Computed properties of Ta4GeSi7 (Pmm2)

Ta4GeSi7 was built from W4GeSi7 (Pmm2; itself made from WSi2 by substitution) by replacing W by Ta.

Method
r2SCAN: meta-GGA DFT (our DFT code), gave the structure
PBEsol: plane-wave DFT (our DFT code), relaxed for itself

Computing times, on virtual CPUs of a shared AMD EPYC server
Method | k-points | One run
r2SCAN (our DFT code) | 10×5×4 | 1.7 min on 1 CPU
PBEsol (our DFT code) | 10×5×4 | 62 s on 1 CPU
SCAN (VASP) | 10×5×4 | not given
HSE06 (our DFT code) | 10×5×4 | 1.7 min on 6 CPUs
HISS (our DFT code) | 10×5×4 | 2 min on 6 CPUs
One run is the wall time to compute the 12-atom cell from scratch, at fixed geometry with those k-points, plus any analysis of its bands, orbitals and charges, which differs between methods.

The resistivity is only the part that phonons cause in a perfect, ordered crystal, by the Boltzmann equation with harmonic phonons and no thermal expansion. In tests, half of 74 compounds measured 1.1 to 2 times r2SCAN's value, or 1.2 to 2.1 times PBEsol's, in part from their defects. A quarter measured more, carbides often several times as much, and a few about a third less than was computed. Spin-orbit coupling is left out, and can matter with Ta: in tests with Ta, W, Re, Ir and Pt, leaving it out put the resistivity 4 to 36% low. The mean over directions is the inverse of the mean conductivity, and is near a polycrystal's value.

Structure
The crystal is orthorhombic (Pmm2). Its primitive cell in POSCAR format:
Ta4GeSi7
1.0
3.2811 0 0
0 6.5617 0
0 0 8.1922
Si Ge Ta
7 1 4
Direct
0 0 0.6695
0 0 0.3325
0.5 0.2445 0.165
0.5 0.2497 0.8319
0 0.5 0.6707
0.5 0.7555 0.165
0.5 0.7503 0.8319
0 0.5 0.3315
0 0 0.9991
0.5 0.2468 0.5021
0 0.5 0.9987
0.5 0.7532 0.5021

Stability
At 0 K, r2SCAN finds no imaginary vibration in a supercell of 192 atoms.

Properties
Formation energy (eV/atom): r2SCAN gives −0.339, PBEsol gives −0.472
Volume per atom (Å³): r2SCAN gives 14.70, PBEsol gives 14.58
Resistivity from phonons at 300 K (mean over directions), in μΩ cm: r2SCAN gives 10.5, PBEsol gives 10.4
Bulk modulus (GPa): PBEsol gives 189

It has no band gap in r2SCAN, and the states at the Fermi level are mainly Ta d. It has none in HSE06 or HISS either.